Relaxed structures: CoFe

Biaxial strain was applied to CoFe in the (001) plane. Positive strain is tensile. Indices refer to the conventional cell of the ordered crystal (Imma). On the cubic axes of the simpler crystal in which Fe and Co aren't told apart, (001) is of the type {110}. The atoms and the rest of the lattice relaxed, so that the only stress is the imposed one.

CoFe (Imma), -0.8% biaxial strain in the (001) plane, spin-polarized, relaxed in PBEsol (VASP):
{"group": "Imma", "cell": {"a": 2.762, "b": 3.917, "c": 7.974}, "sites": [["Co", "4e", 0, 0.25, 0.1224], ["Fe", "4e", 0, 0.25, 0.6257]]}

CoFe (Imma), +0.8% biaxial strain in the (001) plane, spin-polarized, relaxed in PBEsol (VASP):
{"group": "Imma", "cell": {"a": 2.807, "b": 3.98, "c": 7.891}, "sites": [["Co", "4e", 0, 0.25, 0.3771], ["Fe", "4e", 0, 0.25, 0.8748]]}

CoFe (Imma), +1.6% biaxial strain in the (001) plane, spin-polarized, relaxed in PBEsol (VASP):
{"group": "Imma", "cell": {"a": 2.829, "b": 4.012, "c": 7.849}, "sites": [["Co", "4e", 0, 0.25, 0.3768], ["Fe", "4e", 0, 0.25, 0.8751]]}

CoFe (Imma), +1.6% biaxial strain in the (001) plane, other dimensions held, spin-polarized, relaxed in PBEsol (VASP):
{"group": "Imma", "cell": {"a": 2.829, "b": 4.012, "c": 7.932}, "sites": [["Co", "4e", 0, 0.25, 0.623], ["Fe", "4e", 0, 0.25, 0.125]]}
